La2Lu3ScAg6 (I4mm)

La2Lu3ScAg6 was built from LaSc2Ag3 (P4/mmm) by replacing 75% of the Sc by Lu in an ordered pattern.

How was it computed?
Structure relaxed by r2SCAN in a DFT program. Relaxed separately: the hybrid HSE06 and PBEsol.

Computing times, on virtual CPUs of a shared Intel Xeon server
Method | k-points | One run
r2SCAN | 6×6×6 | 4.8 min on 2 CPUs
PBEsol | 6×6×6 | 5.2 min on 1 CPU
HSE06 | 6×6×6 | 3.6 min on 16 CPUs
One run is the wall time to compute the 12-atom cell from scratch, at fixed geometry with those k-points, plus any analysis of its bands, orbitals and charges, which differs between methods.

HSE06 tends to make a metal's bands too wide and its moments too large, so a GGA is often nearer to measurement. The density of states is a broadened average over interpolated bands, and can be 20% or more from the value at the Fermi level itself.

Where are the atoms?
{"space_group": "I4mm (No. 107)", "abc_angstrom": [5.039, 5.039, 22.101], "angles": [90, 90, 90], "sites": [["Lu", "2a", 0, 0, 0.1714], ["Lu", "2a", 0, 0, 0.6731], ["Lu", "2a", 0, 0, 0.3286], ["Sc", "2a", 0, 0, 0.829], ["Ag", "4b", 0, 0.5, 0.2522], ["Ag", "4b", 0, 0.5, 0.0984], ["Ag", "4b", 0, 0.5, 0.3993], ["La", "2a", 0, 0, 0.9984], ["La", "2a", 0, 0, 0.4998]]}

What is known of its stability?
At 0 K, r2SCAN finds no imaginary vibration at the zone centre. Its r2SCAN energy of mixing from LaSc2Ag3 and LaLu2Ag3 in the P4/mmm structure is +3 meV/atom.

What does the calculation predict?
Formation energy (eV/atom): r2SCAN gives −0.291, HSE06 gives −0.295, PBEsol gives −0.292
Volume per atom (Å³): r2SCAN gives 23.38, HSE06 gives 24.02, PBEsol gives 22.58
Bulk modulus (GPa): PBEsol gives 76
Density of states within 0.4 eV of E_F (states/eV per atom): r2SCAN gives 0.78, HSE06 gives 0.66, PBEsol gives 0.84
Shear modulus (GPa): PBEsol gives 31
Debye temperature from elasticity (K): PBEsol gives 218

It has no band gap in r2SCAN. It has none in HSE06 either.